Monoclinic Ga4Al3N5P2 from first principles

The starting structure is that of GaN (F-43m), with 2/7 of the N replaced by P and 3/7 of the Ga replaced by Al in one ordered arrangement.

r2SCAN: meta-GGA DFT (our DFT code), gave the structure
HSE06: hybrid DFT (our DFT code), at the r2SCAN geometry
PBEsol: plane-wave DFT (our DFT code), relaxed for itself

Computing times, on virtual CPUs of a shared AMD EPYC server
Method | k-points | One run
r2SCAN (our DFT code) | 9×7×9 | 3.3 min on 2 CPUs
r2SCAN (VASP) | 9×7×9 | not given
PBEsol (our DFT code) | 9×7×9 | 3.6 min on 1 CPU
r2SCAN+D3(BJ) (VASP) | 9×7×9 | not given
mTASK (VASP) | 9×7×9 | not given
HISS (our DFT code) | 5×4×5 | 2.8 min on 2 CPUs
HSE06 (our DFT code) | 9×7×9 | 4.4 min on 16 CPUs
One run is the wall time to compute the 14-atom cell from scratch, at fixed geometry with those k-points, plus any analysis of its bands, orbitals and charges, which differs between methods.

The formation energy's elemental references include orthorhombic P.

The crystal is monoclinic (Cm). Its primitive cell in extended XYZ format, in Å:
14
Lattice="0 3.3443 0 -0.9053 0 4.5295 11.328 -1.6721 4.6688" pbc="T T T"
N 3.493 1.672 1.849
N 4.481 0 4.514
N 5.578 1.672 7.092
N 7.557 0 5.116
N 8.627 1.672 7.665
Al 10.124 1.672 8.803
Al 1.67 1.672 2.374
Al 2.819 0 5.414
P 10.989 0 5.787
P 1.138 0 3.799
Ga 4.704 1.672 3.417
Ga 5.802 0 5.989
Ga 7.798 1.672 4.036
Ga 8.829 0 6.599

Property | Method and value
Band gap (eV) | r2SCAN gives 0.00, HSE06 gives 0.37, PBEsol gives 0.00
Formation energy (eV/atom) | r2SCAN gives −0.679, PBEsol gives −0.594
Volume per atom (Å³) | r2SCAN gives 13.27, PBEsol gives 13.19
Harmonic-mean electron mass (m_e) | HSE06 gives 0.205
Harmonic-mean hole mass (m_e) | HSE06 gives 0.37

It has no band gap in r2SCAN. The hybrid HISS in our DFT code disagrees on the band gap, giving 0.76 eV.

At 0 K, the machine-learned potential PET-MAD-S 1.6 finds no imaginary vibration in a supercell of 56 atoms.